Relaxed structures: BaSrPt2Ga2

In BaSrPt2Ga2, one Ba atom in 4 was replaced by K, Rb or La. All runs used one cell of 24 atoms, in which the atoms and the lattice relaxed.

BaSrPt2Ga2 (P-3m1), relaxed in r2SCAN (our DFT code) (doubtful: the k-mesh, or the interpolation on it, may be too coarse):
{"group": "P-3m1", "cell": {"a": 4.377, "c": 9.118}, "sites": [["Ba", "1a", 0, 0, 0], ["Ga", "2d", "1/3", "2/3", 0.2631], ["Pt", "2d", "1/3", "2/3", 0.7352], ["Sr", "1b", 0, 0, 0.5]]}

BaSrPt2Ga2 (P-3m1), relaxed in SOGGA (VASP) (doubtful: the k-mesh, or the interpolation on it, may be too coarse):
{"group": "P-3m1", "cell": {"a": 4.348, "c": 8.827}, "sites": [["Ba", "1a", 0, 0, 0], ["Ga", "2d", "1/3", "2/3", 0.7364], ["Pt", "2d", "1/3", "2/3", 0.2633], ["Sr", "1b", 0, 0, 0.5]]}

BaSrPt2Ga2 (P-3m1), relaxed in r2SCAN+SOC (our DFT code) (doubtful: the k-mesh, or the interpolation on it, may be too coarse):
{"group": "P-3m1", "cell": {"a": 4.356, "c": 9.203}, "sites": [["Ba", "1a", 0, 0, 0], ["Ga", "2d", "1/3", "2/3", 0.7372], ["Pt", "2d", "1/3", "2/3", 0.2635], ["Sr", "1b", 0, 0, 0.5]]}

BaSrPt2Ga2 (P-3m1), relaxed in HSE06 (our DFT code) (doubtful: the k-mesh, or the interpolation on it, may be too coarse):
{"group": "P-3m1", "cell": {"a": 4.401, "c": 9.069}, "sites": [["Ba", "1a", 0, 0, 0], ["Ga", "2d", "1/3", "2/3", 0.2635], ["Pt", "2d", "1/3", "2/3", 0.7355], ["Sr", "1b", 0, 0, 0.5]]}

K substituting for Ba in BaSrPt2Ga2 (P-3m1), 1 in 4, relaxed in r2SCAN (our DFT code) (doubtful: the k-mesh, or the interpolation on it, may be too coarse):
{"group": "P-3m1", "cell": {"a": 8.644, "c": 9.408}, "sites": [["Ba", "3e", 0, 0.5, 0], ["Ga", "2d", "1/3", "2/3", 0.2585], ["Ga", "6i", 0.1655, 0.3311, 0.7393], ["K", "1a", 0, 0, 0], ["Pt", "2d", "1/3", "2/3", 0.742], ["Pt", "6i", 0.1674, 0.3348, 0.2704], ["Sr", "1b", 0, 0, 0.5], ["Sr", "3f", 0, 0.5, 0.5]]}

K substituting for Ba in BaSrPt2Ga2 (P-3m1), 1 in 4, relaxed in PBEsol (our DFT code) (doubtful: the k-mesh, or the interpolation on it, may be too coarse):
{"group": "P-3m1", "cell": {"a": 8.657, "c": 9.025}, "sites": [["Ba", "3e", 0, 0.5, 0], ["Ga", "2d", "1/3", "2/3", 0.2615], ["Ga", "6i", 0.1654, 0.3309, 0.7377], ["K", "1a", 0, 0, 0], ["Pt", "2d", "1/3", "2/3", 0.7441], ["Pt", "6i", 0.1676, 0.3352, 0.2707], ["Sr", "1b", 0, 0, 0.5], ["Sr", "3f", 0, 0.5, 0.5]]}

K substituting for Ba in BaSrPt2Ga2 (P-3m1), 1 in 4, relaxed in SOGGA (VASP) (doubtful: the k-mesh, or the interpolation on it, may be too coarse):
{"group": "P-3m1", "cell": {"a": 8.636, "c": 8.961}, "sites": [["Ba", "3e", 0, 0.5, 0], ["Ga", "2d", "1/3", "2/3", 0.2616], ["Ga", "6i", 0.1655, 0.331, 0.7377], ["K", "1a", 0, 0, 0], ["Pt", "2d", "1/3", "2/3", 0.7448], ["Pt", "6i", 0.1676, 0.3352, 0.2698], ["Sr", "1b", 0, 0, 0.5], ["Sr", "3f", 0, 0.5, 0.5]]}

K substituting for Ba in BaSrPt2Ga2 (P-3m1), 1 in 4, relaxed in r2SCAN+SOC (our DFT code) (doubtful: the k-mesh, or the interpolation on it, may be too coarse):
{"group": "P-3m1", "cell": {"a": 8.627, "c": 9.414}, "sites": [["Ba", "3e", 0, 0.5, 0], ["Ga", "2d", "1/3", "2/3", 0.2602], ["Ga", "6i", 0.1656, 0.3312, 0.7386], ["K", "1a", 0, 0, 0], ["Pt", "2d", "1/3", "2/3", 0.7433], ["Pt", "6i", 0.1674, 0.3349, 0.2692], ["Sr", "1b", 0, 0, 0.5], ["Sr", "3f", 0, 0.5, 0.5]]}

K substituting for Ba in BaSrPt2Ga2 (P-3m1), 1 in 4, relaxed in HSE06 (our DFT code) (doubtful: the k-mesh, or the interpolation on it, may be too coarse):
{"group": "P-3m1", "cell": {"a": 8.719, "c": 9.284}, "sites": [["Ba", "3e", 0, 0.5, 0], ["Ga", "2d", "1/3", "2/3", 0.2604], ["Ga", "6i", 0.1655, 0.331, 0.7379], ["K", "1a", 0, 0, 0], ["Pt", "2d", "1/3", "2/3", 0.7438], ["Pt", "6i", 0.1675, 0.3351, 0.2705], ["Sr", "1b", 0, 0, 0.5], ["Sr", "3f", 0, 0.5, 0.5]]}

Rb substituting for Ba in BaSrPt2Ga2 (P-3m1), 1 in 4, relaxed in r2SCAN (our DFT code) (doubtful: the k-mesh, or the interpolation on it, may be too coarse):
{"group": "P-3m1", "cell": {"a": 8.643, "c": 9.491}, "sites": [["Ba", "3e", 0, 0.5, 0], ["Ga", "2d", "1/3", "2/3", 0.2573], ["Ga", "6i", 0.1662, 0.3325, 0.7366], ["Pt", "2d", "1/3", "2/3", 0.7414], ["Pt", "6i", 0.1675, 0.3351, 0.2723], ["Rb", "1a", 0, 0, 0], ["Sr", "1b", 0, 0, 0.5], ["Sr", "3f", 0, 0.5, 0.5]]}

Rb substituting for Ba in BaSrPt2Ga2 (P-3m1), 1 in 4, relaxed in PBEsol (our DFT code) (doubtful: the k-mesh, or the interpolation on it, may be too coarse):
{"group": "P-3m1", "cell": {"a": 8.667, "c": 9.063}, "sites": [["Ba", "3e", 0, 0.5, 0], ["Ga", "2d", "1/3", "2/3", 0.2611], ["Ga", "6i", 0.166, 0.332, 0.7347], ["Pt", "2d", "1/3", "2/3", 0.7432], ["Pt", "6i", 0.1678, 0.3355, 0.2728], ["Rb", "1a", 0, 0, 0], ["Sr", "1b", 0, 0, 0.5], ["Sr", "3f", 0, 0.5, 0.5]]}

Rb substituting for Ba in BaSrPt2Ga2 (P-3m1), 1 in 4, relaxed in SOGGA (VASP) (doubtful: the k-mesh, or the interpolation on it, may be too coarse):
{"group": "P-3m1", "cell": {"a": 8.644, "c": 9.005}, "sites": [["Ba", "3e", 0, 0.5, 0], ["Ga", "2d", "1/3", "2/3", 0.2613], ["Ga", "6i", 0.166, 0.3321, 0.7347], ["Pt", "2d", "1/3", "2/3", 0.7438], ["Pt", "6i", 0.1678, 0.3355, 0.2719], ["Rb", "1a", 0, 0, 0], ["Sr", "1b", 0, 0, 0.5], ["Sr", "3f", 0, 0.5, 0.5]]}

Rb substituting for Ba in BaSrPt2Ga2 (P-3m1), 1 in 4, relaxed in r2SCAN+SOC (our DFT code) (doubtful: the k-mesh, or the interpolation on it, may be too coarse):
{"group": "P-3m1", "cell": {"a": 8.63, "c": 9.484}, "sites": [["Ba", "3e", 0, 0.5, 0], ["Ga", "2d", "1/3", "2/3", 0.2591], ["Ga", "6i", 0.1662, 0.3325, 0.7359], ["Pt", "2d", "1/3", "2/3", 0.7431], ["Pt", "6i", 0.1676, 0.3352, 0.2711], ["Rb", "1a", 0, 0, 0], ["Sr", "1b", 0, 0, 0.5], ["Sr", "3f", 0, 0.5, 0.5]]}

Rb substituting for Ba in BaSrPt2Ga2 (P-3m1), 1 in 4, relaxed in HSE06 (our DFT code) (doubtful: the k-mesh, or the interpolation on it, may be too coarse):
{"group": "P-3m1", "cell": {"a": 8.685, "c": 9.485}, "sites": [["Ba", "3e", 0, 0.5, 0], ["Ga", "2d", "1/3", "2/3", 0.2576], ["Ga", "6i", 0.1663, 0.3325, 0.736], ["Pt", "2d", "1/3", "2/3", 0.7433], ["Pt", "6i", 0.1676, 0.3352, 0.2719], ["Rb", "1a", 0, 0, 0], ["Sr", "1b", 0, 0, 0.5], ["Sr", "3f", 0, 0.5, 0.5]]}

La substituting for Ba in BaSrPt2Ga2 (P-3m1), 1 in 4, relaxed in r2SCAN (our DFT code) (doubtful: the k-mesh, or the interpolation on it, may be too coarse):
{"group": "P-3m1", "cell": {"a": 8.768, "c": 8.913}, "sites": [["Ba", "3e", 0, 0.5, 0], ["Ga", "2d", "1/3", "2/3", 0.2661], ["Ga", "6i", 0.166, 0.332, 0.7439], ["La", "1a", 0, 0, 0], ["Pt", "2d", "1/3", "2/3", 0.7333], ["Pt", "6i", 0.1648, 0.3296, 0.2502], ["Sr", "1b", 0, 0, 0.5], ["Sr", "3f", 0, 0.5, 0.5]]}

La substituting for Ba in BaSrPt2Ga2 (P-3m1), 1 in 4, relaxed in PBEsol (our DFT code) (doubtful: the k-mesh, or the interpolation on it, may be too coarse):
{"group": "P-3m1", "cell": {"a": 8.73, "c": 8.681}, "sites": [["Ba", "3e", 0, 0.5, 0], ["Ga", "2d", "1/3", "2/3", 0.2653], ["Ga", "6i", 0.1664, 0.3328, 0.7441], ["La", "1a", 0, 0, 0], ["Pt", "2d", "1/3", "2/3", 0.7326], ["Pt", "6i", 0.1646, 0.3292, 0.2491], ["Sr", "1b", 0, 0, 0.5], ["Sr", "3f", 0, 0.5, 0.5]]}

La substituting for Ba in BaSrPt2Ga2 (P-3m1), 1 in 4, relaxed in SOGGA (VASP) (doubtful: the k-mesh, or the interpolation on it, may be too coarse):
{"group": "P-3m1", "cell": {"a": 8.707, "c": 8.62}, "sites": [["Ba", "3e", 0, 0.5, 0], ["Ga", "2d", "1/3", "2/3", 0.2647], ["Ga", "6i", 0.1664, 0.3328, 0.7445], ["La", "1a", 0, 0, 0], ["Pt", "2d", "1/3", "2/3", 0.7337], ["Pt", "6i", 0.1647, 0.3293, 0.2482], ["Sr", "1b", 0, 0, 0.5], ["Sr", "3f", 0, 0.5, 0.5]]}

La substituting for Ba in BaSrPt2Ga2 (P-3m1), 1 in 4, relaxed in r2SCAN+SOC (our DFT code) (doubtful: the k-mesh, or the interpolation on it, may be too coarse):
{"group": "P-3m1", "cell": {"a": 8.73, "c": 8.978}, "sites": [["Ba", "3e", 0, 0.5, 0], ["Ga", "2d", "1/3", "2/3", 0.2651], ["Ga", "6i", 0.1661, 0.3323, 0.7437], ["La", "1a", 0, 0, 0], ["Pt", "2d", "1/3", "2/3", 0.7345], ["Pt", "6i", 0.1646, 0.3293, 0.2494], ["Sr", "1b", 0, 0, 0.5], ["Sr", "3f", 0, 0.5, 0.5]]}

La substituting for Ba in BaSrPt2Ga2 (P-3m1), 1 in 4, relaxed in HSE06 (our DFT code) (doubtful: the k-mesh, or the interpolation on it, may be too coarse):
{"group": "P-3m1", "cell": {"a": 8.809, "c": 8.878}, "sites": [["Ba", "3e", 0, 0.5, 0], ["Ga", "2d", "1/3", "2/3", 0.2648], ["Ga", "6i", 0.1661, 0.3322, 0.7449], ["La", "1a", 0, 0, 0], ["Pt", "2d", "1/3", "2/3", 0.7331], ["Pt", "6i", 0.1648, 0.3296, 0.25], ["Sr", "1b", 0, 0, 0.5], ["Sr", "3f", 0, 0.5, 0.5]]}
